Relaxed structures: MgHgSeTe

One point defect at a time was put into MgHgSeTe: Se vacancy; F interstitial. The perfect cell has 28 atoms. Its lattice was held, and the atoms relaxed.

A neutral Se vacancy in MgHgSeTe (R3m), 28-atom cell, relaxed in PBEsol:
{"group": "R3", "cell": {"a": 11.732, "c": 21.431}, "sites": [["Hg", "3a", 0, 0, 0.6371], ["Hg", "9b", 0.0429, 0.7898, 0.3844], ["Hg", "9b", 0.1459, 0.4203, 0.7187], ["Mg", "3a", 0, 0, 0.2273], ["Mg", "9b", 0.043, 0.8111, 0.8838], ["Mg", "9b", 0.1196, 0.397, 0.2234], ["Se", "9b", 0.0381, 0.8033, 0.2558], ["Se", "9b", 0.1441, 0.4342, 0.5899], ["Te", "3a", 0, 0, 0.0955], ["Te", "9b", 0.0416, 0.8424, 0.7509], ["Te", "9b", 0.1444, 0.4333, 0.0951]]}

A neutral F interstitial in MgHgSeTe (R3m), 28-atom cell, relaxed in PBEsol:
{"group": "R3", "cell": {"a": 11.732, "c": 21.431}, "sites": [["F", "3a", 0, 0, 0.1639], ["Hg", "3a", 0, 0, 0.9904], ["Hg", "9b", 0.0417, 0.8071, 0.6528], ["Hg", "9b", 0.1378, 0.4216, 0.9963], ["Mg", "3a", 0, 0, 0.5071], ["Mg", "9b", 0.0381, 0.8481, 0.1743], ["Mg", "9b", 0.1602, 0.4225, 0.509], ["Se", "3a", 0, 0, 0.8673], ["Se", "9b", 0.0232, 0.7904, 0.5311], ["Se", "9b", 0.1206, 0.4013, 0.8735], ["Te", "3a", 0, 0, 0.3737], ["Te", "9b", 0.0402, 0.8058, 0.0434], ["Te", "9b", 0.1445, 0.435, 0.3768]]}
